Relaxed structures: MgCeCu2

Films of MgCeCu2 with (10-10) faces were cut to different thicknesses. Each has the bulk's composition, and bare surfaces. The in-plane lattice was held at the bulk's, and all atoms relaxed.

The (10-10) surface of MgCeCu2 (P63/mmc), 3.9 Å film, relaxed in PBEsol (VASP):
8
Lattice="4.557 0 0 0 8.2852 0 0 0 15.631" pbc="T T F"
Ce 0 2.071 6.347
Cu 0 5.01 6.862
Cu 0 7.418 6.862
Mg 2.279 0 7.815
Mg 2.279 4.143 7.815
Cu 0 0.867 8.769
Cu 0 3.275 8.769
Ce 0 6.214 9.284

The (10-10) surface of MgCeCu2 (P63/mmc), 11.8 Å film, relaxed in PBEsol (VASP):
24
Lattice="4.557 0 0 0 8.2852 0 0 0 23.5239" pbc="T T F"
Ce 0 2.071 6.6
Cu 0 4.993 6.782
Cu 0 7.434 6.782
Mg 2.279 4.253 7.776
Mg 2.279 8.175 7.776
Cu 0 0.746 9.076
Cu 0 3.397 9.076
Ce 0 6.214 9.261
Ce 2.279 2.071 10.346
Cu 2.279 4.883 10.514
Cu 2.279 7.545 10.514
Mg 0 0 11.762
Mg 0 4.143 11.762
Cu 2.279 0.74 13.01
Cu 2.279 3.402 13.01
Ce 2.279 6.214 13.178
Ce 0 2.071 14.263
Cu 0 4.889 14.448
Cu 0 7.539 14.448
Mg 2.279 0.111 15.748
Mg 2.279 4.032 15.748
Cu 0 0.851 16.742
Cu 0 3.292 16.742
Ce 0 6.214 16.923
